Crystal record: Cu3TeF8 (C222)

This crystal was modelled from Ag3TeF8 (C222) by replacing Ag by Cu.

Structure relaxed by PBEsol in the program GPAW. Also run on that structure: r2SCAN (GPAW). Relaxed separately: the machine-learned potential SevenNet-0.

Computing times, on virtual CPUs of a shared Intel Xeon server
Method | k-points | One run
PBEsol (GPAW) | 6×6×5 | 4.7 min on 8 CPUs
r2SCAN (GPAW) | 6×6×5 | 6.2 min on 8 CPUs
r2SCAN-L (VASP) | 6×6×5 | not given
SevenNet-0 | n/a | under 1 s on 1 CPU
PBEsol+DMFT (w2dynamics) | 8×8×6 | not given
One run is the wall time to compute the 12-atom cell from scratch, at fixed geometry with those k-points, plus any analysis of its bands, orbitals and charges, which differs between methods. DMFT's k-points and times are for primitive cells, which can have fewer atoms, and one run covers its bands and all the iterations of its loop.

A machine-learned potential finds that this structure, once disturbed, distorts and gains at least 68 meV per atom. PBEsol often misses the gap of magnetic compounds like this one. The density of states is a broadened average over interpolated bands, and can be 20% or more from the value at the Fermi level itself. The spins were started parallel, and another order may lie lower. A review of the runs doubts the spin moment per atom from LDA (SIESTA), as the smearing may have much effect on the result.

The crystal is orthorhombic (C222). Its primitive cell in POSCAR format:
Cu3TeF8
1.0
2.7793 -4.946 0
2.7793 4.946 0
0 0 6.5838
F Cu Te
8 3 1
Direct
0.8033 0.1967 0
0.1967 0.8033 0
0.7896 0.2104 0.5
0.2104 0.7896 0.5
0.2191 0.2843 0.7293
0.7809 0.7157 0.7293
0.2843 0.2191 0.2707
0.7157 0.7809 0.2707
0 0 0
0 0.5 0.7844
0.5 0 0.2156
0 0 0.5

At 0 K, SevenNet-0 finds it unstable, with imaginary vibration at the zone centre (down to 150i cm⁻¹).

Property | Method and value
Formation energy (eV/atom) | PBEsol gives −1.445, SevenNet-0 gives −1.471
Spin moment per atom (μB) | PBEsol gives 0.08, r2SCAN gives 0.08
Volume per atom (Å³) | PBEsol gives 15.08, SevenNet-0 gives 15.97
Density of states within 0.4 eV of E_F (states/eV per atom) | PBEsol gives 0.53, r2SCAN gives 0.35

It has no band gap in PBEsol, and the states at the Fermi level are mainly Cu d. Local-orbital LDA in the program SIESTA disagrees on the volume per atom, giving 13.61 Å³. Dynamical mean-field theory (PBEsol+DMFT in w2dynamics; U = 9.4 eV and J = 0.98 eV on Cu d; a static U of 12 eV on F p and 2 eV on Te p) describes the paramagnet at 600 K. Such results depend on U and J, and some true Mott insulators stay metals. The paramagnet is a Fermi liquid. It has a mass enhancement of 1.0 and no large unscreened d moment.